Relaxed structures: Co3GaAl2

The Al and Ga atoms of Co3GaAl2 were arranged in different patterns on the sites that they share. All patterns used one cell of 12 atoms with 6 of these sites, and the atoms and the lattice relaxed.

Co3GaAl2 (P4/mmm), relaxed in r2SCAN (VASP):
{"group": "P4/mmm", "cell": {"a": 2.831, "c": 8.473}, "sites": [["Al", "2h", 0.5, 0.5, 0.1656], ["Co", "1a", 0, 0, 0], ["Co", "2g", 0, 0, 0.3328], ["Ga", "1d", 0.5, 0.5, 0.5]]}

Co3GaAl2 (P4/mmm), relaxed in N12 (VASP):
{"group": "P4/mmm", "cell": {"a": 2.828, "c": 8.462}, "sites": [["Al", "2h", 0.5, 0.5, 0.1657], ["Co", "1a", 0, 0, 0], ["Co", "2g", 0, 0, 0.3338], ["Ga", "1d", 0.5, 0.5, 0.5]]}

Co3GaAl2 (I4/mmm), I4/mmm order with 67% unlike pairs, relaxed in PBEsol (VASP):
{"group": "I4/mmm", "cell": {"a": 3.998, "c": 16.969}, "sites": [["Al", "2a", 0, 0, 0], ["Al", "2b", 0, 0, 0.5], ["Al", "4e", 0, 0, 0.1662], ["Co", "4d", 0, 0.5, 0.25], ["Co", "8g", 0, 0.5, 0.0833], ["Ga", "4e", 0, 0, 0.3334]]}

Co3GaAl2 (I4/mmm), I4/mmm order with 67% unlike pairs, relaxed in N12 (VASP):
{"group": "I4/mmm", "cell": {"a": 3.993, "c": 16.945}, "sites": [["Al", "2a", 0, 0, 0], ["Al", "2b", 0, 0, 0.5], ["Al", "4e", 0, 0, 0.1662], ["Co", "4d", 0, 0.5, 0.25], ["Co", "8g", 0, 0.5, 0.0834], ["Ga", "4e", 0, 0, 0.3334]]}

Co3GaAl2 (I4/mmm), I4/mmm order with 56% unlike pairs, relaxed in r2SCAN (VASP):
{"group": "I4/mmm", "cell": {"a": 3.997, "c": 16.989}, "sites": [["Al", "4e", 0, 0, 0.2504], ["Al", "4e", 0, 0, 0.4166], ["Co", "4c", 0, 0.5, 0], ["Co", "8g", 0, 0.5, 0.167], ["Ga", "4e", 0, 0, 0.084]]}

Co3GaAl2 (I4/mmm), I4/mmm order with 56% unlike pairs, relaxed in PBEsol (VASP):
{"group": "I4/mmm", "cell": {"a": 3.996, "c": 16.993}, "sites": [["Al", "4e", 0, 0, 0.2504], ["Al", "4e", 0, 0, 0.4166], ["Co", "4c", 0, 0.5, 0], ["Co", "8g", 0, 0.5, 0.1668], ["Ga", "4e", 0, 0, 0.084]]}

Co3GaAl2 (I4/mmm), I4/mmm order with 56% unlike pairs, relaxed in N12 (VASP):
{"group": "I4/mmm", "cell": {"a": 3.992, "c": 16.967}, "sites": [["Al", "4e", 0, 0, 0.2504], ["Al", "4e", 0, 0, 0.4166], ["Co", "4c", 0, 0.5, 0], ["Co", "8g", 0, 0.5, 0.1666], ["Ga", "4e", 0, 0, 0.0842]]}
